Relaxed structures: TaNiAl2

The outermost plane of Al on both faces of a (110) film of TaNiAl2 was replaced by Ti, Ga or Ge. The film has 16 atoms in its cell. They relaxed, at the in-plane lattice that an earlier step gave it.

A (110) film of TaNiAl2, about 8 Å thick (on the ordered crystal's own axes), relaxed in PBEsol:
16
Lattice="6.9452 0 0 0 4.013 0 0 0 19.0195" pbc="T T F"
Al 2.062 0 6.429
Al 4.883 0 6.429
Ta 0 2.006 6.58
Ni 3.473 2.006 6.597
Ta 0 0 8.451
Ni 3.473 0 8.524
Al 2.034 2.006 8.5
Al 4.911 2.006 8.5
Al 2.034 0 10.519
Al 4.911 0 10.519
Ni 3.473 2.006 10.495
Ta 0 2.006 10.569
Ta 0 0 12.439
Ni 3.473 0 12.423
Al 2.062 2.006 12.591
Al 4.883 2.006 12.591

A (110) film of TaNiAl2, about 8 Å thick (on the ordered crystal's own axes), relaxed in r2SCAN:
16
Lattice="6.9452 0 0 0 4.013 0 0 0 19.0195" pbc="T T F"
Al 2.069 0 6.421
Al 4.876 0 6.421
Ta 0 2.006 6.554
Ni 3.473 2.006 6.583
Ta 0 0 8.444
Ni 3.473 0 8.522
Al 2.039 2.006 8.493
Al 4.906 2.006 8.493
Al 2.039 0 10.527
Al 4.906 0 10.527
Ni 3.473 2.006 10.498
Ta 0 2.006 10.575
Ni 3.473 0 12.436
Ta 0 0 12.465
Al 2.069 2.006 12.599
Al 4.876 2.006 12.599

A (110) film of TaNiAl2, about 8 Å thick (on the ordered crystal's own axes), with Ti for the outermost Al, relaxed in PBEsol:
16
Lattice="6.9452 0 0 0 4.013 0 0 0 19.1622" pbc="T T F"
Ti 1.944 0 6.408
Ti 5.001 0 6.408
Ni 3.473 2.006 6.636
Ta 0 2.006 6.766
Ni 3.473 0 8.412
Ta 0 0 8.597
Al 2.067 2.006 8.579
Al 4.878 2.006 8.579
Al 2.067 0 10.583
Al 4.878 0 10.583
Ta 0 2.006 10.566
Ni 3.473 2.006 10.751
Ta 0 0 12.396
Ni 3.473 0 12.526
Ti 1.944 2.006 12.754
Ti 5.001 2.006 12.754

A (110) film of TaNiAl2, about 8 Å thick (on the ordered crystal's own axes), with Ti for the outermost Al, relaxed in r2SCAN:
16
Lattice="6.9452 0 0 0 4.013 0 0 0 19.1622" pbc="T T F"
Ti 1.957 0 6.379
Ti 4.988 0 6.379
Ni 3.473 2.006 6.618
Ta 0 2.006 6.743
Ni 3.473 0 8.407
Ta 0 0 8.592
Al 2.072 2.006 8.574
Al 4.873 2.006 8.574
Al 2.072 0 10.589
Al 4.873 0 10.589
Ta 0 2.006 10.57
Ni 3.473 2.006 10.755
Ta 0 0 12.419
Ni 3.473 0 12.544
Ti 1.957 2.006 12.783
Ti 4.988 2.006 12.783

A (110) film of TaNiAl2, about 8 Å thick (on the ordered crystal's own axes), with Ga for the outermost Al, relaxed in PBEsol:
16
Lattice="6.9452 0 0 0 4.013 0 0 0 19.1622" pbc="T T F"
Ga 2.016 0 6.48
Ga 4.929 0 6.48
Ta 0 2.006 6.646
Ni 3.473 2.006 6.663
Ta 0 0 8.529
Ni 3.473 0 8.595
Al 2.04 2.006 8.575
Al 4.906 2.006 8.575
Al 2.04 0 10.587
Al 4.906 0 10.587
Ta 0 2.006 10.634
Ni 3.473 2.006 10.567
Ta 0 0 12.516
Ni 3.473 0 12.499
Ga 2.016 2.006 12.682
Ga 4.929 2.006 12.682

A (110) film of TaNiAl2, about 8 Å thick (on the ordered crystal's own axes), with Ga for the outermost Al, relaxed in r2SCAN:
16
Lattice="6.9452 0 0 0 4.013 0 0 0 19.1622" pbc="T T F"
Ga 2.021 0 6.465
Ga 4.924 0 6.465
Ta 0 2.006 6.62
Ni 3.473 2.006 6.65
Ta 0 0 8.524
Ni 3.473 0 8.59
Al 2.046 2.006 8.57
Al 4.9 2.006 8.57
Al 2.046 0 10.592
Al 4.9 0 10.592
Ta 0 2.006 10.639
Ni 3.473 2.006 10.572
Ta 0 0 12.542
Ni 3.473 0 12.512
Ga 2.021 2.006 12.697
Ga 4.924 2.006 12.697

A (110) film of TaNiAl2, about 8 Å thick (on the ordered crystal's own axes), with Ge for the outermost Al, relaxed in PBEsol:
16
Lattice="6.9452 0 0 0 4.013 0 0 0 19.1622" pbc="T T F"
Ge 1.962 0 6.468
Ge 4.983 0 6.468
Ta 0 2.006 6.632
Ni 3.473 2.006 6.664
Ni 3.473 0 8.508
Ta 0 0 8.587
Al 2.042 2.006 8.598
Al 4.903 2.006 8.598
Al 2.042 0 10.564
Al 4.903 0 10.564
Ta 0 2.006 10.575
Ni 3.473 2.006 10.654
Ta 0 0 12.53
Ni 3.473 0 12.499
Ge 1.962 2.006 12.694
Ge 4.983 2.006 12.694

A (110) film of TaNiAl2, about 8 Å thick (on the ordered crystal's own axes), with Ge for the outermost Al, relaxed in r2SCAN:
16
Lattice="6.9452 0 0 0 4.013 0 0 0 19.1622" pbc="T T F"
Ge 1.963 0 6.458
Ge 4.982 0 6.458
Ta 0 2.006 6.605
Ni 3.473 2.006 6.645
Ni 3.473 0 8.508
Ta 0 0 8.579
Al 2.048 2.006 8.594
Al 4.897 2.006 8.594
Al 2.048 0 10.568
Al 4.897 0 10.568
Ta 0 2.006 10.583
Ni 3.473 2.006 10.654
Ni 3.473 0 12.517
Ta 0 0 12.557
Ge 1.963 2.006 12.704
Ge 4.982 2.006 12.704
